W3TaFe8 (P3m1)

W3TaFe8 was built from W3MoFe8 (P3m1; itself made from Fe2W by substitution) by replacing Mo by Ta.

PBE: plane-wave DFT (VASP), gave the structure
SevenNet-0: machine-learned potential, relaxed for itself
r2SCAN: meta-GGA DFT (VASP), at the PBE geometry

Computing times, on virtual CPUs of a shared server
Method | k-points | One run
PBE (VASP) | 8×8×4 | 14 min on 16 CPUs
r2SCAN (VASP) | 8×8×4 | 4.6 min on 12 CPUs
SevenNet-0 | n/a | under 1 s on 1 CPU
One run is the wall time to compute the 12-atom cell from scratch, at fixed geometry with those k-points, plus any analysis of its bands, orbitals and charges, which differs between methods.

The density of states is a broadened average over interpolated bands, and can be 20% or more from the value at the Fermi level itself. The spins were started parallel, and another order may lie lower.

The crystal is trigonal (P3m1). Its primitive cell in POSCAR format:
W3TaFe8
1.0
2.3456 0 4.0626
-4.6911 0 0
0 -7.8111 0
Fe Ta W
8 1 3
Direct
0 0 0
0 0 0.5006
0.1703 0.8297 0.2496
0.3417 0.1709 0.7517
0.8291 0.6583 0.7517
0.1703 0.3406 0.2496
0.6594 0.8297 0.2496
0.8291 0.1709 0.7517
0.3333 0.6667 0.5681
0.3333 0.6667 0.9347
0.6667 0.3333 0.4247
0.6667 0.3333 0.0679

Property | Method and value
Formation energy (eV/atom) | SevenNet-0 gives −0.179
Spin moment per atom (μB) | r2SCAN gives 1.64
Volume per atom (Å³) | SevenNet-0 gives 12.35
Bulk modulus (GPa) | SevenNet-0 gives 242
Density of states within 0.4 eV of E_F (states/eV per atom) | r2SCAN gives 0.82

LDA in the program GPAW has no result, as it didn't converge within the allowed steps. Local-orbital PBE in the program CP2K has no result, as it didn't converge within the allowed steps.

At 0 K, SevenNet-0 finds no imaginary vibration in a supercell of 48 atoms.